Relaxed structures from a DFT study of Sr on Ga's site in GaAs (F-43m)

They can include metastable forms and reference structures, such as a clean host or a free molecule. Learned potentials proposed many of the starting structures, and made any amorphous part.

A periodic cell (As27Ga26Sr, atomic moments summing to 0.6 μB), relaxed in r2SCAN:
54
Lattice="-8.502 0 8.502 0 8.502 8.502 -8.502 8.502 0" pbc="T T T"
Ga -2.852 0.203 2.916
Ga -5.666 2.918 2.851
Ga -8.518 5.556 3.058
As -4.227 4.307 4.271
As -7.075 7.106 4.283
As -9.861 10.007 4.316
Ga -5.529 0.13 5.594
Ga -2.795 2.931 5.712
Ga -11.3 5.631 5.718
Ga -5.675 5.671 5.707
Ga -8.495 8.512 5.704
Ga -8.498 2.697 5.826
As -7.071 4.223 7.12
As -9.896 7.082 7.114
As -4.247 7.1 7.111
As -7.068 9.936 7.116
As -12.698 9.981 7.116
As -9.857 12.856 7.14
Ga -11.228 2.768 8.495
Ga -14.031 5.649 8.468
Ga -2.975 5.594 8.549
Ga -8.481 5.652 8.528
Ga -11.308 8.519 8.514
Ga -5.659 8.504 8.539
Ga -8.487 11.356 8.531
Ga -14.241 11.25 8.555
Sr -8.555 15.999 8.764
As -9.895 4.244 9.946
As -12.734 7.12 9.939
As -7.062 7.077 9.947
As -15.662 9.835 9.884
As -9.897 9.935 9.946
As -4.27 9.987 9.924
As -12.822 12.634 9.941
As -7.098 12.846 9.915
As -10.528 15.115 10.579
Ga -11.3 5.702 11.337
Ga -14.182 8.58 11.333
Ga -16.931 11.315 11.3
Ga -8.468 8.512 11.353
Ga -11.337 11.309 11.39
Ga -14.151 14.149 11.353
As -15.557 12.7 12.734
As -9.897 7.116 12.773
As -12.729 9.876 12.802
As -7.062 9.959 12.755
As -12.688 15.582 12.759
As -9.889 12.598 12.912
Ga -8.423 5.672 14.089
Ga -14.136 11.325 14.185
Ga -11.268 8.565 14.253
As -15.2 15.423 15.252
As -12.667 12.668 15.624
As -9.791 9.758 15.773

A periodic cell (As27Ga26Sr, charge +1), relaxed in HSE06:
54
Lattice="-8.502 0 8.502 0 8.502 8.502 -8.502 8.502 0" pbc="T T T"
Ga -5.733 3.055 2.793
Ga -2.903 0.479 2.885
Ga -8.596 5.648 3.081
As -4.255 4.368 4.247
As -7.099 7.157 4.271
As -9.872 10.094 4.363
Ga -5.472 0.263 5.469
Ga -2.8 3.061 5.725
Ga -11.275 5.58 5.717
Ga -5.703 5.712 5.689
Ga -8.522 8.531 5.702
As -7.088 4.235 7.08
As -9.913 7.08 7.087
As -4.284 7.158 7.085
As -12.656 10.017 7.071
As -7.116 9.99 7.099
As -9.867 12.995 7.173
Ga -14.014 5.706 8.413
Ga -5.8 2.695 8.485
Ga -8.506 5.64 8.496
Ga -11.308 8.523 8.483
Ga -5.719 8.532 8.504
Ga -8.522 11.42 8.508
Ga -3.094 5.653 8.587
Sr -8.602 15.82 8.597
As -15.755 9.749 9.778
As -9.926 4.251 9.917
As -7.095 7.08 9.902
As -12.741 7.152 9.91
As -9.909 9.963 9.901
As -4.379 10.094 9.856
As -12.873 12.58 9.898
As -7.179 12.986 9.86
As -10.648 15.321 10.643
Ga -8.46 2.778 11.225
Ga -5.724 5.583 11.262
Ga -11.315 5.728 11.307
Ga -8.49 8.524 11.297
Ga -14.226 8.599 11.277
Ga -11.358 11.305 11.353
As -12.607 15.423 12.6
As -9.917 7.156 12.733
As -7.075 10.011 12.652
As -15.597 12.666 12.682
As -12.765 9.885 12.758
As -9.904 12.581 12.868
Ga -8.415 5.712 14.001
Ga -14.162 11.328 14.15
Ga -11.286 8.601 14.219
Ga -8.492 11.196 14.293
As -15.086 15.476 15.08
As -12.694 12.663 15.59
As -9.783 9.747 15.749
Ga -11.233 11.278 16.952

A periodic cell (As27Ga26Sr, charge -1), relaxed in HSE06:
54
Lattice="-8.502 0 8.502 0 8.502 8.502 -8.502 8.502 0" pbc="T T T"
Ga -5.655 2.896 2.808
Ga -2.854 0.092 2.854
Ga -8.47 5.571 2.937
As -4.228 4.31 4.224
As -7.071 7.13 4.218
As -9.877 9.99 4.227
Ga -5.645 0.06 5.645
Ga -2.808 2.896 5.646
Ga -11.314 5.699 5.62
Ga -8.497 8.534 5.646
Ga -8.505 2.77 5.746
Ga -5.661 5.703 5.652
As -9.858 12.822 7.044
As -7.071 4.273 7.067
As -9.905 7.114 7.063
As -4.227 7.125 7.064
As -12.735 9.977 7.062
As -7.063 9.95 7.065
Ga -11.282 2.856 8.435
Ga -14.099 5.706 8.4
Ga -5.73 2.786 8.497
Ga -2.922 5.585 8.459
Ga -8.483 5.697 8.484
Ga -11.321 8.546 8.469
Ga -5.647 8.531 8.496
Ga -8.484 11.373 8.481
Sr -8.858 16.278 8.923
As -9.906 4.291 9.903
As -12.748 7.139 9.887
As -7.06 7.111 9.908
As -15.648 9.916 9.863
As -9.896 9.952 9.898
As -4.234 9.987 9.883
As -12.821 12.672 9.869
As -7.052 12.825 9.859
As -10.648 14.868 10.646
Ga -8.435 2.869 11.283
Ga -11.311 5.737 11.304
Ga -8.47 8.542 11.322
Ga -14.175 8.608 11.286
Ga -11.324 11.361 11.325
Ga -14.111 14.203 11.312
As -9.893 7.137 12.744
As -12.733 9.938 12.741
As -7.066 9.975 12.738
As -15.543 12.772 12.69
As -9.876 12.662 12.838
As -12.762 15.681 12.77
Ga -8.408 5.704 14.09
Ga -14.144 11.372 14.142
Ga -11.285 8.602 14.182
As -12.691 12.764 15.55
As -15.469 15.573 15.455
As -9.856 9.885 15.671

A periodic cell (As27Ga26Sr, net moment 1 μB), relaxed in HSE06:
54
Lattice="-8.502 0 8.502 0 8.502 8.502 -8.502 8.502 0" pbc="T T T"
Ga -5.684 2.954 2.811
Ga -2.886 0.227 2.886
Ga -8.52 5.607 3.005
As -4.245 4.33 4.244
As -7.084 7.141 4.253
As -9.884 10.027 4.287
Ga -5.565 0.185 5.567
Ga -2.81 2.959 5.684
Ga -11.319 5.682 5.672
Ga -5.684 5.706 5.678
Ga -8.511 8.537 5.676
Ga -8.524 2.76 5.77
As -7.085 4.261 7.083
As -9.91 7.11 7.086
As -4.259 7.141 7.079
As -12.708 10.012 7.092
As -7.087 9.966 7.083
As -9.873 12.886 7.113
Ga -14.038 5.668 8.447
Ga -11.25 2.806 8.455
Ga -5.762 2.772 8.521
Ga -2.999 5.618 8.516
Ga -8.499 5.676 8.499
Ga -11.323 8.54 8.485
Ga -5.68 8.536 8.506
Ga -8.501 11.385 8.497
Sr -8.591 16.026 8.636
As -15.699 9.836 9.821
As -9.916 4.271 9.917
As -12.747 7.144 9.912
As -7.085 7.11 9.911
As -9.911 9.964 9.911
As -4.291 10.023 9.883
As -12.848 12.666 9.914
As -7.113 12.88 9.875
As -10.513 15.166 10.515
Ga -8.453 2.816 11.255
Ga -11.317 5.724 11.315
Ga -5.668 5.686 11.319
Ga -8.486 8.539 11.321
Ga -14.204 8.607 11.293
Ga -11.346 11.347 11.348
As -9.914 7.146 12.744
As -7.091 10.008 12.711
As -15.573 12.713 12.682
As -12.726 15.626 12.731
As -12.751 9.918 12.756
As -9.913 12.659 12.857
Ga -8.448 5.676 14.037
Ga -11.291 8.604 14.209
Ga -14.155 11.357 14.155
As -15.185 15.403 15.183
As -12.678 12.706 15.577
As -9.813 9.817 15.713

A periodic cell (As27Ga26Sr, charge +1), relaxed in DD-RSH-CAM:
54
Lattice="-8.502 0 8.502 0 8.502 8.502 -8.502 8.502 0" pbc="T T T"
Ga -5.738 3.066 2.788
Ga -2.91 0.488 2.892
Ga -8.599 5.648 3.086
As -4.255 4.368 4.247
As -7.098 7.16 4.269
As -9.87 10.1 4.37
Ga -5.458 0.27 5.456
Ga -2.795 3.072 5.731
Ga -11.276 5.582 5.717
Ga -5.702 5.715 5.688
Ga -8.522 8.531 5.703
As -7.086 4.235 7.078
As -9.912 7.079 7.088
As -4.283 7.162 7.084
As -12.65 10.021 7.071
As -7.117 9.992 7.099
As -9.863 13.01 7.178
Ga -14.011 5.708 8.412
Ga -5.808 2.685 8.482
Ga -8.507 5.638 8.496
Ga -11.306 8.524 8.483
Ga -5.721 8.531 8.503
Ga -8.522 11.423 8.508
Ga -3.099 5.654 8.59
Sr -8.601 15.788 8.596
As -15.777 9.73 9.758
As -9.928 4.25 9.919
As -7.096 7.079 9.902
As -12.742 7.156 9.911
As -9.908 9.966 9.901
As -4.386 10.099 9.853
As -12.88 12.572 9.898
As -7.185 12.999 9.856
As -10.648 15.325 10.643
Ga -8.461 2.77 11.218
Ga -5.723 5.584 11.264
Ga -11.315 5.729 11.308
Ga -8.489 8.524 11.296
Ga -14.232 8.603 11.271
Ga -11.359 11.305 11.354
As -7.075 10.015 12.646
As -12.607 15.428 12.599
As -9.919 7.16 12.734
As -15.598 12.661 12.68
As -12.765 9.881 12.758
As -9.904 12.573 12.876
Ga -8.415 5.714 13.998
Ga -14.161 11.327 14.149
Ga -11.28 8.604 14.226
Ga -8.489 11.185 14.301
As -15.081 15.484 15.076
As -12.691 12.658 15.59
As -9.762 9.727 15.771
Ga -11.225 11.27 16.953

A periodic cell (As27Ga26Sr, charge -1), relaxed in DD-RSH-CAM:
54
Lattice="-8.502 0 8.502 0 8.502 8.502 -8.502 8.502 0" pbc="T T T"
Ga -2.848 0.097 2.848
Ga -5.657 2.901 2.804
Ga -8.469 5.569 2.94
As -4.228 4.311 4.224
As -7.069 7.135 4.213
As -9.873 9.994 4.227
Ga -5.65 0.068 5.649
Ga -2.804 2.9 5.647
Ga -11.314 5.699 5.614
Ga -8.497 8.533 5.646
Ga -5.661 5.707 5.65
Ga -8.504 2.759 5.758
As -9.852 12.828 7.044
As -7.07 4.275 7.066
As -9.906 7.112 7.062
As -4.223 7.129 7.061
As -7.063 9.95 7.064
As -12.731 9.981 7.063
Ga -11.274 2.85 8.432
Ga -14.099 5.711 8.397
Ga -5.741 2.777 8.496
Ga -2.924 5.584 8.457
Ga -8.484 5.696 8.485
Ga -11.322 8.545 8.47
Ga -5.647 8.53 8.496
Ga -8.484 11.373 8.481
Sr -8.866 16.26 8.932
As -15.672 9.896 9.843
As -9.907 4.29 9.903
As -12.751 7.141 9.888
As -7.059 7.109 9.91
As -9.897 9.953 9.899
As -4.234 9.991 9.879
As -12.826 12.665 9.865
As -7.053 12.832 9.853
As -10.656 14.859 10.654
Ga -8.432 2.865 11.276
Ga -11.311 5.739 11.304
Ga -8.471 8.541 11.322
Ga -14.18 8.615 11.279
Ga -11.325 11.364 11.326
Ga -14.103 14.204 11.313
As -9.895 7.139 12.746
As -12.732 9.935 12.74
As -7.067 9.98 12.735
As -15.542 12.772 12.686
As -9.872 12.655 12.844
As -12.762 15.69 12.77
Ga -8.405 5.709 14.089
Ga -14.143 11.373 14.141
Ga -11.277 8.609 14.189
As -12.687 12.764 15.55
As -15.481 15.588 15.467
As -9.835 9.863 15.696

A periodic cell (As27Ga26Sr, net moment 1 μB), relaxed in DD-RSH-CAM:
54
Lattice="-8.502 0 8.502 0 8.502 8.502 -8.502 8.502 0" pbc="T T T"
Ga -5.689 2.961 2.805
Ga -2.883 0.237 2.882
Ga -8.519 5.607 3.009
As -4.246 4.33 4.244
As -7.08 7.145 4.249
As -9.88 10.033 4.29
Ga -5.566 0.198 5.568
Ga -2.805 2.965 5.688
Ga -11.322 5.684 5.668
Ga -5.684 5.708 5.678
Ga -8.511 8.536 5.676
Ga -8.526 2.749 5.782
As -7.085 4.26 7.082
As -9.911 7.108 7.086
As -4.256 7.146 7.074
As -12.704 10.018 7.096
As -7.086 9.966 7.083
As -9.868 12.896 7.117
Ga -14.035 5.67 8.447
Ga -11.24 2.797 8.452
Ga -5.772 2.763 8.523
Ga -3.003 5.619 8.514
Ga -8.499 5.674 8.499
Ga -11.323 8.539 8.486
Ga -5.68 8.535 8.506
Ga -8.501 11.386 8.497
Sr -8.592 16.001 8.639
As -15.725 9.812 9.796
As -9.918 4.269 9.918
As -12.75 7.149 9.916
As -7.084 7.107 9.912
As -9.911 9.965 9.911
As -4.294 10.029 9.878
As -12.853 12.661 9.912
As -7.118 12.89 9.869
As -10.518 15.162 10.52
Ga -8.45 2.808 11.246
Ga -11.318 5.724 11.315
Ga -5.663 5.688 11.322
Ga -8.487 8.538 11.321
Ga -14.212 8.616 11.285
Ga -11.347 11.348 11.349
As -9.919 7.15 12.746
As -7.096 10.014 12.707
As -15.573 12.711 12.678
As -12.726 15.637 12.731
As -12.75 9.915 12.757
As -9.912 12.654 12.863
Ga -8.449 5.678 14.034
Ga -11.282 8.613 14.218
Ga -14.154 11.357 14.154
As -15.185 15.408 15.183
As -12.674 12.703 15.577
As -9.788 9.791 15.741
